Relaxed structures: PdNi6Al

Biaxial strain was applied to PdNi6Al in the (001) plane. Positive strain is tensile. The atoms and the rest of the lattice relaxed, so that the only stress is the imposed one.

PdNi6Al (P4/mmm), spin-polarized, relaxed in PBEsol (Quantum ESPRESSO):
{"group": "P4/mmm", "cell": {"a": 3.561, "c": 7.069}, "sites": [["Al", "1a", 0, 0, 0], ["Ni", "1c", 0.5, 0.5, 0], ["Ni", "1d", 0.5, 0.5, 0.5], ["Ni", "4i", 0, 0.5, 0.2432], ["Pd", "1b", 0, 0, 0.5]]}

PdNi6Al (P4/mmm), -1.6% biaxial strain in the (001) plane, spin-polarized, relaxed in PBEsol (Quantum ESPRESSO):
{"group": "P4/mmm", "cell": {"a": 3.505, "c": 7.213}, "sites": [["Al", "1a", 0, 0, 0], ["Ni", "1c", 0.5, 0.5, 0], ["Ni", "1d", 0.5, 0.5, 0.5], ["Ni", "4i", 0, 0.5, 0.2436], ["Pd", "1b", 0, 0, 0.5]]}

PdNi6Al (P4/mmm), -0.8% biaxial strain in the (001) plane, spin-polarized, relaxed in PBEsol (Quantum ESPRESSO):
{"group": "P4/mmm", "cell": {"a": 3.533, "c": 7.143}, "sites": [["Al", "1a", 0, 0, 0], ["Ni", "1c", 0.5, 0.5, 0], ["Ni", "1d", 0.5, 0.5, 0.5], ["Ni", "4i", 0, 0.5, 0.2435], ["Pd", "1b", 0, 0, 0.5]]}

PdNi6Al (P4/mmm), +0.8% biaxial strain in the (001) plane, spin-polarized, relaxed in PBEsol (Quantum ESPRESSO):
{"group": "P4/mmm", "cell": {"a": 3.59, "c": 6.996}, "sites": [["Al", "1a", 0, 0, 0], ["Ni", "1c", 0.5, 0.5, 0], ["Ni", "1d", 0.5, 0.5, 0.5], ["Ni", "4i", 0, 0.5, 0.243], ["Pd", "1b", 0, 0, 0.5]]}

PdNi6Al (P4/mmm), +1.6% biaxial strain in the (001) plane, spin-polarized, relaxed in PBEsol (Quantum ESPRESSO):
{"group": "P4/mmm", "cell": {"a": 3.619, "c": 6.922}, "sites": [["Al", "1a", 0, 0, 0], ["Ni", "1c", 0.5, 0.5, 0], ["Ni", "1d", 0.5, 0.5, 0.5], ["Ni", "4i", 0, 0.5, 0.2426], ["Pd", "1b", 0, 0, 0.5]]}

PdNi6Al (P4/mmm), +1.6% biaxial strain in the (001) plane, other dimensions held, spin-polarized, relaxed in PBEsol (Quantum ESPRESSO):
{"group": "P4/mmm", "cell": {"a": 3.619, "c": 7.07}, "sites": [["Al", "1a", 0, 0, 0], ["Ni", "1c", 0.5, 0.5, 0], ["Ni", "1d", 0.5, 0.5, 0.5], ["Ni", "4i", 0, 0.5, 0.2433], ["Pd", "1b", 0, 0, 0.5]]}
